Monoclinic Sc4Ga3N7 from first principles

This crystal was built from Sc4In3N7 (C2/m; itself made from ScN by substitution) by replacing In by Ga.

How was it computed?
r2SCAN: meta-GGA DFT (our DFT code), gave the structure
HSE06: hybrid DFT (our DFT code), at the r2SCAN geometry
PBEsol: plane-wave DFT (our DFT code), relaxed for itself

Computing times, on virtual CPUs of a shared Intel Xeon (Granite Rapids) server
Method | k-points | One run
r2SCAN (our DFT code) | 11×11×4 | 5.1 min on 2 CPUs
r2SCAN (VASP) | 11×11×4 | not given
PBEsol (our DFT code) | 11×11×4 | 2.7 min on 2 CPUs
HSE06 (our DFT code) | 6×6×2 | 3.6 min on 4 CPUs
One run is the wall time to compute the 14-atom cell from scratch, at fixed geometry with those k-points, plus any analysis of its bands, orbitals and charges, which differs between methods.

A machine-learned potential finds that this structure, once disturbed, distorts and gains at least 15 meV per atom.

Where are the atoms?
The crystal is monoclinic, C2/m (No. 12), with a = 10.346 Å, b = 3.142 Å, c = 9.150 Å, β = 94.9°. Its sites are N 4i (0.2842, 0, 0.149), 4i (0.1457, 0, 0.561), 4i (0.5713, 0, 0.296), 2a (0, 0, 0); Sc 4i (0.6414, 0, 0.075), 4i (0.0743, 0, 0.773); Ga 4i (0.2107, 0, 0.361), 2d (0, 1/2, 1/2).

What is known of its stability?
At 0 K, PBEsol finds no imaginary vibration at the zone centre, though the machine-learned potential PET-OMat-S finds it unstable, with imaginary vibration at the zone centre (down to 117i cm⁻¹).

What does the calculation predict?
Property | Method and value
Band gap (eV) | r2SCAN gives 1.04, HSE06 gives 1.71, PBEsol gives 0.61
Formation energy (eV/atom) | r2SCAN gives −1.304, PBEsol gives −1.226
Volume per atom (Å³) | r2SCAN gives 10.58, PBEsol gives 10.45
Harmonic-mean electron mass (m_e) | r2SCAN gives 0.472, PBEsol gives 0.431

In r2SCAN the gap is indirect; the valence edge is mainly N p; the conduction edge is mainly Sc d.